Monoclinic W2Mo2CrC5 from first principles

This crystal was modelled from W2Mo2CrC5 (Amm2; itself made from MoC by substitution) by rearranging the Cr and W atoms into a pattern of space group Cm.

Method
The geometry is from r2SCAN (VASP, 520 eV cutoff) under symmetry constraints. Values from PBEsol (VASP) and the machine-learned potential PET-OMat-S follow a separate relaxation.

Computing times, on virtual CPUs of a shared Intel Xeon server
Method | k-points | One run
r2SCAN (VASP) | 8×8×3 | not given
r2SCAN (GPAW) | 8×8×3 | 10 min on 8 CPUs
PBEsol (VASP) | 8×8×3 | not given
mBEEF (VASP) | 8×8×3 | not given
PET-OMat-S | n/a | under 1 s on 1 CPU
One run is the wall time to compute the 20-atom cell from scratch, at fixed geometry with those k-points, plus any analysis of its bands, orbitals and charges, which differs between methods.

The properties listed below are for a state with no moment on Cr. The formation energy's elemental references include diamond-cubic C. The density of states is a broadened average over interpolated bands, and can be 20% or more from the value at the Fermi level itself. The k-mesh alone can make changes of about 3% in the density of states, so its trend here is hardly resolved.

Structure
The crystal is monoclinic, Cm (No. 8), with a = 5.763 Å, b = 5.582 Å, c = 12.565 Å, β = 96.6°. Its sites are C 4b (0.033, 0.250, 0.1338), 4b (0.334, 1/4, 0.3364), 4b (0.133, 0.246, 0.5316), 4b (0.434, 0.250, 0.7350), 4b (0.232, 0.254, 0.9293); W 2a (0.800, 0, 0.2021), 2a (0.301, 0, 0.2021), 2a (0.600, 0, 0.4009), 2a (0.200, 0, 0.7986); Mo 2a (0.998, 0, 0.9977), 2a (0.501, 0, 0.9976), 2a (0.901, 0, 0.6000), 2a (0.399, 0, 0.6000); Cr 2a (0.100, 0, 0.4021), 2a (0.700, 0, 0.8002).

Stability
At 0 K, PET-OMat-S finds no imaginary vibration in a supercell of 80 atoms.

Properties
Property | r2SCAN | PBEsol | PET-OMat-S
Formation energy (eV/atom) | −0.119 | −0.171 | −0.137
Volume per atom (Å³) | 10.04 | 9.87 | 10.09
Bulk modulus (GPa) | n/a | n/a | 348
Density of states within 0.4 eV of E_F (states/eV per atom) | 0.22 | 0.24 | n/a

It has no band gap in r2SCAN, and the states at the Fermi level are mainly Cr d, Mo d and W d.